Relaxed structures: Ba2CuO3

Superlattices of Ba2CuO3 and Sr2CuO3 were built with (100) interfaces. Each has n planes of Ba and then n of Sr, and n was varied. Each stands free: its atoms and lattice relaxed, so the two kinds of layer share one in-plane lattice. The two pure crystals are given unstrained, in the same structure.

Ba2CuO3 (Immm), relaxed in HSE06:
{"group": "Immm", "cell": {"a": 3.78, "b": 4.131, "c": 13.047}, "sites": [["Ba", "4i", 0, 0, 0.3547], ["Cu", "2a", 0, 0, 0], ["O", "2d", 0, 0.5, 0], ["O", "4i", 0, 0, 0.1468]]}

BaSrCuO3 (Pmmm), 1 + 1 superlattice, spin-polarized, relaxed in PBEsol:
{"group": "Pmmm", "cell": {"a": 3.639, "b": 4.008, "c": 12.721}, "sites": [["Ba", "2t", 0.5, 0.5, 0.1487], ["Cu", "1a", 0, 0, 0], ["Cu", "1h", 0.5, 0.5, 0.5], ["O", "1d", 0.5, 0, 0.5], ["O", "1e", 0, 0.5, 0], ["O", "2q", 0, 0, 0.1544], ["O", "2t", 0.5, 0.5, 0.352], ["Sr", "2q", 0, 0, 0.3567]]}

BaSrCuO3 (Pmmm), 1 + 1 superlattice, spin-polarized, relaxed in HSE06:
{"group": "Pmmm", "cell": {"a": 3.652, "b": 4.045, "c": 12.852}, "sites": [["Ba", "2t", 0.5, 0.5, 0.1492], ["Cu", "1a", 0, 0, 0], ["Cu", "1h", 0.5, 0.5, 0.5], ["O", "1d", 0.5, 0, 0.5], ["O", "1e", 0, 0.5, 0], ["O", "2q", 0, 0, 0.1531], ["O", "2t", 0.5, 0.5, 0.3525], ["Sr", "2q", 0, 0, 0.3573]]}

BaSrCuO3 (Pmmn), 2 + 2 superlattice, spin-polarized, relaxed in r2SCAN:
{"group": "Pmmn", "origin": 2, "cell": {"a": 4.01, "b": 12.796, "c": 7.348}, "sites": [["Ba", "4e", 0.25, 0.6052, 0.8734], ["Cu", "2a", 0.25, 0.25, 0.3924], ["Cu", "2a", 0.25, 0.25, 0.8553], ["O", "2b", 0.25, 0.75, 0.145], ["O", "2b", 0.25, 0.75, 0.6073], ["O", "4e", 0.25, 0.0984, 0.3878], ["O", "4e", 0.25, 0.0996, 0.8593], ["Sr", "4e", 0.25, 0.6032, 0.378]]}

BaSrCuO3 (Pmmn), 2 + 2 superlattice, spin-polarized, relaxed in PBEsol:
{"group": "Pmmn", "origin": 2, "cell": {"a": 3.989, "b": 12.667, "c": 7.284}, "sites": [["Ba", "4e", 0.25, 0.6051, 0.8731], ["Cu", "2a", 0.25, 0.25, 0.3918], ["Cu", "2a", 0.25, 0.25, 0.8557], ["O", "2b", 0.25, 0.75, 0.1442], ["O", "2b", 0.25, 0.75, 0.6081], ["O", "4e", 0.25, 0.0975, 0.3871], ["O", "4e", 0.25, 0.0991, 0.8597], ["Sr", "4e", 0.25, 0.6032, 0.3783]]}

BaSrCuO3 (Pmmn), 2 + 2 superlattice, spin-polarized, relaxed in HSE06:
{"group": "Pmmn", "origin": 2, "cell": {"a": 4.025, "b": 12.794, "c": 7.318}, "sites": [["Ba", "4e", 0.25, 0.6048, 0.8732], ["Cu", "2a", 0.25, 0.25, 0.3914], ["Cu", "2a", 0.25, 0.25, 0.8568], ["O", "2b", 0.25, 0.75, 0.1437], ["O", "2b", 0.25, 0.75, 0.6081], ["O", "4e", 0.25, 0.0986, 0.387], ["O", "4e", 0.25, 0.0995, 0.8605], ["Sr", "4e", 0.25, 0.6035, 0.3777]]}

Sr2CuO3 (Immm), relaxed in r2SCAN:
{"group": "Immm", "cell": {"a": 3.51, "b": 3.929, "c": 12.588}, "sites": [["Cu", "2a", 0, 0, 0], ["O", "2d", 0, 0.5, 0], ["O", "4i", 0, 0, 0.154], ["Sr", "4i", 0, 0, 0.3532]]}

Sr2CuO3 (Immm), relaxed in HSE06:
{"group": "Immm", "cell": {"a": 3.504, "b": 3.942, "c": 12.58}, "sites": [["Cu", "2a", 0, 0, 0], ["O", "2d", 0, 0.5, 0], ["O", "4i", 0, 0, 0.1539], ["Sr", "4i", 0, 0, 0.3531]]}
